Relaxed structures: Hf2CrMn3

A uniaxial stress strained Hf2CrMn3 along [1-100]. Positive strain is tensile. Indices refer to the conventional cell of the ordered crystal (R-3m). On the cubic axes of the simpler crystal in which Cr and Mn aren't told apart, [1-100] is of the type <211>. The atoms and the rest of the lattice relaxed, so that the only stress is the imposed one.

Hf2CrMn3 (R-3m), -1.5% uniaxial strain along [1-100], spin-polarized, relaxed in r2SCAN (doubtful):
{"group": "C2/m", "cell": {"a": 8.529, "b": 5.197, "c": 4.973, "beta": 123.36}, "sites": [["Cr", "2a", 0, 0, 0], ["Hf", "4i", 0.1245, 0.5, 0.3758], ["Mn", "2c", 0, 0, 0.5], ["Mn", "4e", 0.25, 0.25, 0]]}

Hf2CrMn3 (R-3m), -1.5% uniaxial strain along [1-100], spin-polarized, relaxed in PBEsol:
{"group": "C2/m", "cell": {"a": 8.303, "b": 4.985, "c": 4.821, "beta": 124.33}, "sites": [["Cr", "2a", 0, 0, 0], ["Hf", "4i", 0.1259, 0.5, 0.3754], ["Mn", "2c", 0, 0, 0.5], ["Mn", "4e", 0.25, 0.25, 0]]}

Hf2CrMn3 (R-3m), -0.75% uniaxial strain along [1-100], spin-polarized, relaxed in r2SCAN (doubtful):
{"group": "C2/m", "cell": {"a": 8.53, "b": 5.195, "c": 4.984, "beta": 122.97}, "sites": [["Cr", "2a", 0, 0, 0], ["Hf", "4i", 0.1246, 0.5, 0.3755], ["Mn", "2c", 0, 0, 0.5], ["Mn", "4e", 0.25, 0.25, 0]]}

Hf2CrMn3 (R-3m), -0.75% uniaxial strain along [1-100], spin-polarized, relaxed in PBEsol:
{"group": "C2/m", "cell": {"a": 8.292, "b": 4.972, "c": 4.824, "beta": 123.85}, "sites": [["Cr", "2a", 0, 0, 0], ["Hf", "4i", 0.1258, 0.5, 0.3748], ["Mn", "2c", 0, 0, 0.5], ["Mn", "4e", 0.25, 0.25, 0]]}

Hf2CrMn3 (R-3m), +0.75% uniaxial strain along [1-100], spin-polarized, relaxed in r2SCAN (doubtful):
{"group": "C2/m", "cell": {"a": 8.536, "b": 5.184, "c": 5.003, "beta": 122.19}, "sites": [["Cr", "2a", 0, 0, 0], ["Hf", "4i", 0.1247, 0.5, 0.3752], ["Mn", "2c", 0, 0, 0.5], ["Mn", "4e", 0.25, 0.25, 0]]}

Hf2CrMn3 (R-3m), +0.75% uniaxial strain along [1-100], spin-polarized, relaxed in PBEsol:
{"group": "C2/m", "cell": {"a": 8.272, "b": 4.949, "c": 4.83, "beta": 122.9}, "sites": [["Cr", "2a", 0, 0, 0], ["Hf", "4i", 0.1257, 0.5, 0.3736], ["Mn", "2c", 0, 0, 0.5], ["Mn", "4e", 0.25, 0.25, 0]]}

Hf2CrMn3 (R-3m), +1.5% uniaxial strain along [1-100], spin-polarized, relaxed in r2SCAN (doubtful):
{"group": "C2/m", "cell": {"a": 8.542, "b": 5.185, "c": 5.016, "beta": 121.83}, "sites": [["Cr", "2a", 0, 0, 0], ["Hf", "4i", 0.1247, 0.5, 0.3752], ["Mn", "2c", 0, 0, 0.5], ["Mn", "4e", 0.25, 0.25, 0]]}

Hf2CrMn3 (R-3m), +1.5% uniaxial strain along [1-100], spin-polarized, relaxed in PBEsol:
{"group": "C2/m", "cell": {"a": 8.265, "b": 4.938, "c": 4.834, "beta": 122.44}, "sites": [["Cr", "2a", 0, 0, 0], ["Hf", "4i", 0.1256, 0.5, 0.373], ["Mn", "2c", 0, 0, 0.5], ["Mn", "4e", 0.25, 0.25, 0]]}

Hf2CrMn3 (R-3m), +1.5% uniaxial strain along [1-100], other dimensions held, spin-polarized, relaxed in r2SCAN (doubtful):
{"group": "C2/m", "cell": {"a": 8.549, "b": 5.189, "c": 5.021, "beta": 121.89}, "sites": [["Cr", "2a", 0, 0, 0], ["Hf", "4i", 0.1247, 0.5, 0.3751], ["Mn", "2c", 0, 0, 0.5], ["Mn", "4e", 0.25, 0.25, 0]]}

Hf2CrMn3 (R-3m), +1.5% uniaxial strain along [1-100], other dimensions held, spin-polarized, relaxed in PBEsol:
{"group": "C2/m", "cell": {"a": 8.296, "b": 4.96, "c": 4.852, "beta": 122.69}, "sites": [["Cr", "2a", 0, 0, 0], ["Hf", "4i", 0.1257, 0.5, 0.3732], ["Mn", "2c", 0, 0, 0.5], ["Mn", "4e", 0.25, 0.25, 0]]}
